Relaxed structures: MgGa2O4

In MgGa2O4, a fraction x of the Mg atoms was replaced by Cd. Every composition used one cell of 14 atoms with 2 of these sites, and the atoms and the lattice relaxed.

MgGa2O4 (Fd-3m), relaxed in PBE+D3(BJ) (GPAW):
{"group": "Fd-3m", "origin": 2, "cell": {"a": 8.434}, "sites": [["Ga", "16d", 0, 0, 0.5], ["Mg", "8a", 0.125, 0.125, 0.125], ["O", "32e", 0.0103, 0.0103, 0.7397]]}

MgCdGa4O8 (F-43m), relaxed in PBE+D3(BJ) (GPAW):
{"group": "F-43m", "cell": {"a": 8.58}, "sites": [["Cd", "4a", 0, 0, 0], ["Ga", "16e", 0.1244, 0.1244, 0.3756], ["Mg", "4d", 0.25, 0.25, 0.75], ["O", "16e", 0.114, 0.114, 0.614], ["O", "16e", 0.1418, 0.1418, 0.1418]]}
